Tetragonal V3Mo2Pd from first principles

V3Mo2Pd was built from Nb3Mo2Pd (P4/mmm) by replacing Nb by V.

Our DFT code relaxed the cell in r2SCAN, with our DFT code's soft PAW datasets, plane waves to 500 eV, Gaussian smearing of 0.1 eV. A copy was also relaxed with PBEsol (our DFT code).

Computing times, on virtual CPUs of a shared AMD EPYC server
Method | k-points | One run
r2SCAN (our DFT code) | 11×11×4 | 40 s on 1 CPU
PBEsol (our DFT code) | 11×11×4 | 26 s on 1 CPU
r2SCAN-L (VASP) | 11×11×4 | not given
revTPSS (VASP) | 11×11×4 | not given
HSE06 (our DFT code) | 9×9×3 | 38 s on 2 CPUs
PBEsol+DMFT (w2dynamics) | 14×14×4 | not given
One run is the wall time to compute the 6-atom cell from scratch, at fixed geometry with those k-points, plus any analysis of its bands, orbitals and charges, which differs between methods. DMFT's k-points and times are for primitive cells, which can have fewer atoms, and one run covers its bands and all the iterations of its loop.

The plasma energy is the unscreened one, from the bands' slopes on the Fermi surface, which was sampled on a fine grid of its own, and not on the k-mesh. It is not the plasmon's energy, which is shifted by transitions between bands. Among metals that have been measured, Drude fits to optical data mostly come within 10% of such values for simple and noble metals. They are up to about 40% lower for transition metals and their compounds, and lower still for strongly correlated ones. The mean over directions is a root mean square. The product ρλ of resistivity and mean free path follows from the Fermi surface alone, which was sampled on a fine grid of its own, and not on the k-mesh. It assumes one mean free path λ for all electrons, and gives neither ρ nor λ by itself. The smaller it is, the less resistivity a thin film's or wire's surfaces add. As a guide to real films it is rough: among metals that have been measured, fits to resistivity against thickness match it for some, and are larger for most, at times tenfold. The mean over directions is a harmonic one.

Method | Formation energy (eV/atom) | Volume per atom (Å³) | Drude plasma energy (mean over directions), in eV | Resistivity times mean free path, ρλ (mean over directions), in 10⁻¹⁶ Ω m²
r2SCAN | −0.115 | 14.35 | 4.01 | 11.20
PBEsol | −0.112 | 14.06 | 4.02 | 10.87

It has no band gap in r2SCAN, and the states at the Fermi level are mainly V d. It has none in HSE06 either. Dynamical mean-field theory (PBEsol+DMFT in w2dynamics; U = 3.2 eV and J = 0.53 eV on Mo d; U = 5.1 eV and J = 0.7 eV on Pd d; U = 4.9 eV and J = 0.64 eV on V d) describes the paramagnet at 600 K. Such results depend on U and J. The paramagnet is a Fermi liquid. It has a mass enhancement of 1.3 and no large unscreened d moment.

At 0 K, PBEsol finds an imaginary vibration in a supercell of 192 atoms, which may only come from too few k-points, though PBEsol in the program VASP finds no imaginary vibration at the zone centre.

The crystal is tetragonal (P4/mmm). Its primitive cell in POSCAR format:
V3Mo2Pd
1.0
3.0794 0 0
0 3.0794 0
0 0 9.0774
V Mo Pd
3 2 1
Direct
0 0 0
0 0 0.3227
0 0 0.6773
0.5 0.5 0.1699
0.5 0.5 0.8301
0.5 0.5 0.5